Relaxed structures: In6AlP2As5

The amount of Pb in In6AlP2As5 was varied, by putting it in place of one In atom (site 1 of 6) in cells of 28 and 14 atoms. In each cell the atoms and the lattice relaxed.

Pb substituting for In (site 1 of 6) in In6AlP2As5 (Cm), 8.33% Pb, relaxed in PBEsol (VASP):
28
Lattice="0.0074 -8.4814 -0.0063 9.2448 -2.1285 -0.0016 -3.8955 4.2513 9.651" pbc="T T T"
As 0.171 -4.104 0.064
As 0.173 -0.133 0.07
Pb 7.861 -8.49 0.409
In 7.746 -4.247 0.456
As 3.28 -6.363 1.433
As 3.329 -2.121 1.449
Al 1.997 -4.221 1.718
Al 1.994 -0.025 1.731
P 6.73 -8.475 2.85
P 6.75 -4.251 2.796
In 5.314 -6.354 3.152
In 5.343 -2.134 3.166
As 1.027 -4.23 3.979
As 1.023 -0.006 3.995
In -0.466 -6.357 4.374
In -0.495 -2.122 4.39
P 4.366 -6.358 5.528
P 4.357 -2.123 5.527
In 2.945 -4.242 5.798
In 2.949 0.001 5.813
As -1.466 -2.108 6.841
As -1.435 2.123 6.822
In 6.307 -6.38 7.185
In 6.287 -2.107 7.185
As 1.9 -4.229 8.218
As 1.97 0.003 8.271
In 0.435 -2.094 8.657
In 0.442 2.106 8.658

Pb substituting for In (site 1 of 6) in In6AlP2As5 (Cm), 16.7% Pb, relaxed in PBEsol (VASP):
14
Lattice="0 -4.2367 0 -9.3125 2.1184 -0.0157 3.9047 0 -9.72" pbc="T T T"
As -5.126 -2.118 -9.693
Pb 2.444 -2.118 -9.288
As -2.034 0 -8.253
Al -3.347 -2.118 -7.987
P 1.376 -2.118 -6.788
In -0.04 0 -6.488
As -4.366 -2.118 -5.743
In -5.872 0 -5.309
P -1.044 0 -4.13
In -2.471 -2.118 -3.89
As -6.865 0 -2.87
In 0.938 0 -2.523
As -3.518 -2.118 -1.466
In -5.001 0 -1.013
